Relaxed structures: Fe4Pt2Ni

In Fe4Pt2Ni, a fraction x of the Ni atoms was replaced by Pd. Every composition used one cell of 14 atoms with 2 of these sites, and the atoms and the lattice relaxed.

Fe4Pt2Ni (I4mm), spin-polarized, relaxed in PBEsol:
{"group": "I4mm", "cell": {"a": 2.799, "c": 21.857}, "sites": [["Fe", "2a", 0, 0, 0.2851], ["Fe", "2a", 0, 0, 0.4145], ["Fe", "2a", 0, 0, 0.7197], ["Fe", "2a", 0, 0, 0.8489], ["Ni", "2a", 0, 0, 0.1597], ["Pt", "2a", 0, 0, 0.5821], ["Pt", "2a", 0, 0, 0.9899]]}

Fe4Pt2Pd (I4mm), spin-polarized, relaxed in PBEsol:
{"group": "I4mm", "cell": {"a": 2.784, "c": 23.234}, "sites": [["Fe", "2a", 0, 0, 0.2909], ["Fe", "2a", 0, 0, 0.414], ["Fe", "2a", 0, 0, 0.7286], ["Fe", "2a", 0, 0, 0.8515], ["Pd", "2a", 0, 0, 0.1574], ["Pt", "2a", 0, 0, 0.572], ["Pt", "2a", 0, 0, 0.9856]]}
